TiMo2GaC2 (P63/mmc)

This crystal was derived from TiMo2AlC2 (P63/mmc) by replacing Al by Ga.

Method
We optimised the atoms and lattice with plane-wave r2SCAN, keeping the symmetry. For comparison we relaxed it with the hybrid HSE06 and PBEsol.

Computing times, on virtual CPUs of a shared AMD EPYC server
Method | k-points | One run
r2SCAN | 13×13×2 | 45 s on 1 CPU
PBEsol | 13×13×2 | 30 s on 1 CPU
r2SCAN+SOC | 13×13×2 | 55 s on 2 CPUs
HSE06 | 12×12×2 | 27 s on 8 CPUs
PBEsol+DMFT (w2dynamics) | 16×16×2 | not given
One run is the wall time to compute the 12-atom cell from scratch, at fixed geometry with those k-points, plus any analysis of its bands, orbitals and charges, which differs between methods. DMFT's k-points and times are for primitive cells, which can have fewer atoms, and one run covers its bands and all the iterations of its loop.

The formation energy's elemental references include diamond-cubic C. The resistivity is only the part that phonons cause in a perfect, ordered crystal, by the Boltzmann equation with harmonic phonons and no thermal expansion. In tests, half of 74 compounds measured 1.1 to 2 times r2SCAN's value, or 1.2 to 2.1 times PBEsol's, in part from their defects. A quarter measured more, carbides often several times as much, and a few about a third less than was computed. The mean over directions is the inverse of the mean conductivity, and is near a polycrystal's value. HSE06 tends to make a metal's bands too wide and its moments too large, so a GGA is often nearer to measurement.

Structure
The crystal is hexagonal, P63/mmc (No. 194), with a = 2.995 Å, c = 18.570 Å. Its sites are C 4f (2/3, 1/3, 0.0689); Ga 2b (0, 0, 1/4); Ti 2a (0, 0, 0); Mo 4f (1/3, 2/3, 0.1346).

Properties
Property | Method and value
Formation energy (eV/atom) | r2SCAN gives −0.536, HSE06 gives −0.521, PBEsol gives −0.529
Volume per atom (Å³) | r2SCAN gives 12.02, HSE06 gives 11.84, PBEsol gives 11.81
Resistivity from phonons at 300 K (mean over directions), in μΩ cm | r2SCAN gives 54.5, PBEsol gives 43.4
Bulk modulus (GPa) | PBEsol gives 241

It has no band gap in r2SCAN, and the states at the Fermi level are mainly Mo d. It has none in HSE06 either. Dynamical mean-field theory (PBEsol+DMFT in w2dynamics; U = 3.2 eV and J = 0.53 eV on Mo d; U = 3.7 eV and J = 0.57 eV on Ti d) describes the paramagnet at 600 K. Such results depend on U and J. The paramagnet is a Fermi liquid. It has a mass enhancement of 1.1 and no large unscreened d moment.

Stability
At 0 K, r2SCAN finds no imaginary vibration in a supercell of 600 atoms.